Trigonal Ba4O3 from first principles

The starting structure is a calculated one from the Alexandria database (agm003289803).

VASP relaxed the cell in r2SCAN, with PBE PAW potentials (O, Ba_sv_GW), a 520 eV cutoff, Gaussian smearing of 0.1 eV. A copy was also relaxed with PBEsol (VASP) and the machine-learned potential MACE-MPA-0.

Computing times, on virtual CPUs of a shared Intel Xeon server
Method | k-points | One run
r2SCAN (VASP) | 11×11×11 | 3.5 min on 8 CPUs
PBEsol (VASP) | 11×11×11 | 3.2 min on 4 CPUs
SCAN+rVV10 (VASP) | 11×11×11 | 7.3 min on 4 CPUs
MACE-MPA-0 | n/a | under 1 s on 1 CPU
One run is the wall time to compute the 7-atom cell from scratch, at fixed geometry with those k-points, plus any analysis of its bands, orbitals and charges, which differs between methods.

The density of states is a broadened average over interpolated bands, and can be 20% or more from the value at the Fermi level itself.

The crystal is trigonal (R-3m). Its primitive cell in POSCAR format:
Ba4O3
1.0
-3.9458 0 0
1.9729 -3.4172 0
1.9729 1.1391 13.5814
O Ba
3 4
Direct
0 0 0
0.5039 0.252 0.7559
0.4961 0.748 0.2441
0.2278 0.1139 0.3418
0.7722 0.8861 0.6582
0.7424 0.3712 0.1136
0.2576 0.6288 0.8864

Formation energy (eV/atom): r2SCAN gives −2.359, PBEsol gives −2.235, MACE-MPA-0 gives −2.206
Volume per atom (Å³): r2SCAN gives 26.16, PBEsol gives 25.15, MACE-MPA-0 gives 27.56
Bulk modulus (GPa): MACE-MPA-0 gives 32
Density of states at E_F (states/eV per atom): r2SCAN gives 0.36, PBEsol gives 0.37

It has no band gap in r2SCAN, and the states at the Fermi level are mainly Ba d.

At 0 K, MACE-MPA-0 finds no imaginary vibration in a supercell of 28 atoms.